Relaxed structures: La3SeO3

One point defect at a time was put into La3SeO3: O vacancy; Se vacancy; La interstitial. The perfect cell has 28 atoms. Its lattice was held, and the atoms relaxed.

La3SeO3 (R-3), relaxed in r2SCAN+D4:
{"group": "R-3", "cell": {"a": 7.038, "c": 21.322}, "sites": [["La", "18f", 0.0001, 0.6691, 0.5956], ["O", "18f", 0, 0.3334, 0.958], ["Se", "6c", 0, 0, 0.1667]]}

A neutral O vacancy in La3SeO3 (R-3), 28-atom cell, relaxed in r2SCAN:
27
Lattice="-7.0554 0 0 -3.5277 -6.1102 0 3.5277 -2.0367 14.2574" pbc="T T T"
O -8.225 -6.109 0.898
O -4.69 -4.064 0.899
O -1.172 -2.028 0.901
La -5.878 -6.115 1.512
La -2.348 -4.056 1.514
La -5.859 -2.032 1.511
Se -3.52 -6.102 3.562
Se -7.045 -4.09 3.563
La -1.215 -2.052 5.546
La -8.243 -6.129 5.613
La -4.711 -4.075 5.615
O -5.871 -6.157 6.249
O -2.35 -4.06 6.249
O -5.906 -2.046 6.242
O -1.181 -6.121 8.008
O -4.718 -4.083 8.008
La 1.263 -2.034 8.645
La -5.931 -6.028 8.654
La -2.426 -4.191 8.673
Se -0.017 -4.039 10.696
Se -3.497 -2.034 10.695
La -1.168 -6.099 12.741
La -4.696 -4.063 12.741
La -1.164 -2.018 12.739
O -5.87 -6.099 13.366
O -2.348 -4.067 13.368
O 1.185 -2.025 13.367

A neutral O vacancy in La3SeO3 (R-3), 28-atom cell, relaxed in PBEsol:
27
Lattice="-6.9825 0 0 -3.4913 -6.0471 0 3.4913 -2.0157 14.0963" pbc="T T T"
O -8.144 -6.049 0.894
O -4.635 -4.023 0.894
O -1.159 -2.001 0.897
La -5.813 -6.043 1.497
La -2.316 -4.021 1.498
La -5.807 -2.014 1.495
Se -3.483 -6.039 3.522
Se -6.971 -4.05 3.523
La -1.2 -2.035 5.475
La -8.165 -6.06 5.552
La -4.668 -4.042 5.555
O -5.801 -6.096 6.181
O -2.319 -4.021 6.173
O -5.852 -2.024 6.168
O -1.18 -6.053 7.919
O -4.663 -4.047 7.92
La 1.259 -2.025 8.546
La -5.888 -5.961 8.558
La -2.394 -4.133 8.579
Se -0.017 -3.994 10.576
Se -3.461 -2.013 10.575
La -1.14 -6.032 12.592
La -4.656 -4.008 12.593
La -1.157 -2.009 12.593
O -5.808 -6.04 13.21
O -2.327 -4.024 13.212
O 1.174 -2.001 13.211

A neutral O vacancy in La3SeO3 (R-3), 28-atom cell, relaxed in r2SCAN+D4:
27
Lattice="-7.0377 0 0 -3.5188 -6.0948 0 3.5188 -2.0316 14.2146" pbc="T T T"
O -8.204 -6.094 0.898
O -4.678 -4.054 0.899
O -1.168 -2.023 0.902
La -5.863 -6.101 1.511
La -2.343 -4.045 1.513
La -5.843 -2.027 1.51
Se -3.511 -6.086 3.551
Se -7.027 -4.08 3.552
La -1.214 -2.047 5.525
La -8.221 -6.115 5.594
La -4.699 -4.063 5.596
O -5.855 -6.141 6.228
O -2.342 -4.05 6.229
O -5.895 -2.04 6.221
O -1.177 -6.105 7.986
O -4.708 -4.071 7.986
La -5.912 -6.016 8.632
La 1.255 -2.027 8.623
La -2.419 -4.179 8.651
Se -0.017 -4.029 10.663
Se -3.488 -2.029 10.662
La -1.167 -6.084 12.699
La -4.683 -4.055 12.699
La -1.161 -2.012 12.698
O -5.855 -6.083 13.322
O -2.342 -4.058 13.325
O 1.182 -2.02 13.323

A neutral Se vacancy in La3SeO3 (R-3), 28-atom cell, spin-polarized, relaxed in r2SCAN:
{"group": "R3", "cell": {"a": 7.055, "c": 42.772}, "sites": [["La", "9b", 0.0001, 0.3304, 0.2015], ["La", "9b", 0.0001, 0.6636, 0.1306], ["La", "9b", 0.0025, 0.6668, 0.9652], ["La", "9b", 0.0029, 0.3337, 0.3694], ["O", "9b", 0, 0.3324, 0.1449], ["O", "9b", 0, 0.6651, 0.1869], ["O", "9b", 0.0004, 0.3343, 0.3131], ["O", "9b", 0.0008, 0.6672, 0.0217], ["Se", "3a", 0, 0, 0.0833], ["Se", "3a", 0, 0, 0.5833], ["Se", "3a", 0, 0, 0.9167]]}

A neutral Se vacancy in La3SeO3 (R-3), 28-atom cell, spin-polarized, relaxed in PBEsol:
{"group": "R3", "cell": {"a": 6.983, "c": 42.289}, "sites": [["La", "9b", 0, 0.3321, 0.2017], ["La", "9b", 0.0003, 0.6681, 0.2982], ["La", "9b", 0.0005, 0.6656, 0.1306], ["La", "9b", 0.0009, 0.3355, 0.036], ["O", "9b", 0, 0.6655, 0.3552], ["O", "9b", 0.0003, 0.3329, 0.8114], ["O", "9b", 0.0004, 0.667, 0.5205], ["O", "9b", 0.0007, 0.3339, 0.6462], ["Se", "3a", 0, 0, 0.0833], ["Se", "3a", 0, 0, 0.5834], ["Se", "3a", 0, 0, 0.9167]]}

A neutral Se vacancy in La3SeO3 (R-3), 28-atom cell, spin-polarized, relaxed in r2SCAN+D4:
{"group": "R3", "cell": {"a": 7.038, "c": 42.644}, "sites": [["La", "9b", 0.0001, 0.3301, 0.2015], ["La", "9b", 0.0001, 0.6633, 0.1304], ["La", "9b", 0.0027, 0.6669, 0.9651], ["La", "9b", 0.0031, 0.3337, 0.3696], ["O", "9b", 0.0001, 0.6649, 0.187], ["O", "9b", 0.0005, 0.3344, 0.313], ["O", "9b", 0.0007, 0.6672, 0.0219], ["O", "9b", 0.0011, 0.3343, 0.8115], ["Se", "3a", 0, 0, 0.0833], ["Se", "3a", 0, 0, 0.5833], ["Se", "3a", 0, 0, 0.9167]]}

A neutral La interstitial in La3SeO3 (R-3), 28-atom cell, spin-polarized, relaxed in r2SCAN:
29
Lattice="-7.0554 0 0 -3.5277 -6.1102 0 3.5277 -2.0367 14.2574" pbc="T T T"
O -8.175 -6.084 0.846
O -4.654 -4.049 0.842
O -1.109 -1.991 0.846
La -2.29 -4.056 1.41
La -5.821 -6.081 1.488
La -5.817 -2.006 1.501
Se -3.458 -5.978 3.548
Se -7.1 -4.003 3.57
La -3.257 -2.255 4.536
La -8.381 -5.739 5.836
La -4.915 -4.537 5.897
La -0.521 -2.011 5.915
O -6.099 -6.641 6.127
O -5.179 -2.093 6.108
O -2.468 -3.713 6.251
O -1.295 -6.115 8.219
O -4.528 -4.246 8.29
O -0.992 -1.864 8.282
La -5.941 -6.112 8.651
La -2.199 -3.961 8.664
La 1.339 -2.166 8.665
Se -3.458 -2.015 10.748
Se 0.079 -4.069 10.76
La -1.122 -6.081 12.744
La -4.638 -4.037 12.748
La -1.103 -2.035 12.741
O -5.804 -6.096 13.312
O -2.291 -4.052 13.334
O 1.238 -2.006 13.333

A neutral La interstitial in La3SeO3 (R-3), 28-atom cell, spin-polarized, relaxed in r2SCAN+D4:
29
Lattice="-7.0377 0 0 -3.5188 -6.0948 0 3.5188 -2.0316 14.2146" pbc="T T T"
O -8.155 -6.068 0.846
O -4.643 -4.039 0.842
O -1.108 -1.987 0.847
La -2.285 -4.045 1.409
La -5.807 -6.065 1.487
La -5.803 -2.001 1.5
Se -3.449 -5.965 3.539
Se -7.081 -3.994 3.56
La -3.25 -2.249 4.513
La -8.358 -5.725 5.816
La -4.9 -4.525 5.878
La -0.521 -2.006 5.895
O -6.082 -6.625 6.107
O -5.165 -2.088 6.088
O -2.462 -3.703 6.231
O -1.292 -6.099 8.196
O -4.517 -4.235 8.269
O -0.99 -1.86 8.261
La -5.925 -6.097 8.628
La -2.195 -3.952 8.641
La 1.335 -2.158 8.64
Se 0.079 -4.058 10.726
Se -3.45 -2.009 10.716
La -1.121 -6.066 12.703
La -4.626 -4.029 12.707
La -1.1 -2.028 12.699
O -5.791 -6.08 13.269
O -2.286 -4.042 13.29
O 1.235 -2.002 13.29
